Computed properties of Sr3Zr3Al2 (P-4m2)

The starting structure is that of La3In (Pm-3m), with La replaced by equal parts of Sr and Zr and In replaced by Al in one ordered arrangement.

The geometry is from PBE (VASP, 450 eV cutoff) under symmetry constraints. Single-point runs followed with LAK (VASP). Values from the machine-learned potential PET-OMAD-S follow a separate relaxation.

Computing times, on virtual CPUs of a shared server
Method | k-points | One run
PBE (VASP) | 8×8×4 | 4.9 min on 1 CPU
LAK (VASP) | 8×8×4 | 9.3 min on 2 CPUs
PET-OMAD-S | n/a | under 1 s on 1 CPU
One run is the wall time to compute the 8-atom cell from scratch, at fixed geometry with those k-points, plus any analysis of its bands, orbitals and charges, which differs between methods.

A machine-learned potential finds that this structure, once disturbed, distorts and gains at least 66 meV per atom. The density of states is a broadened average over interpolated bands, and can be 20% or more from the value at the Fermi level itself.

data_Sr3Zr3Al2
_symmetry_space_group_name_H-M 'P-4m2'
_symmetry_Int_Tables_number 115
_cell_length_a 4.842
_cell_length_b 4.842
_cell_length_c 9.409
_cell_angle_alpha 90
_cell_angle_beta 90
_cell_angle_gamma 90
loop_
_atom_site_label
_atom_site_fract_x
_atom_site_fract_y
_atom_site_fract_z
Al1 0 0 0
Al2 0 0 0.5
Sr1 0.5 0 0.259
Sr2 0.5 0.5 0
Zr1 0 0.5 0.2873
Zr2 0.5 0.5 0.5

At 0 K, PET-OMAD-S finds it unstable against strain. In PBE it is unstable against its elements.

Property | Method and value
Formation energy (eV/atom) | PBE gives 0.255, PET-OMAD-S gives 0.238
Volume per atom (Å³) | PBE gives 27.58, PET-OMAD-S gives 26.39
Density of states at E_F (states/eV per atom) | PBE gives 1.11, LAK gives 0.95

It has no band gap in PBE, and the states at the Fermi level are mainly Zr d.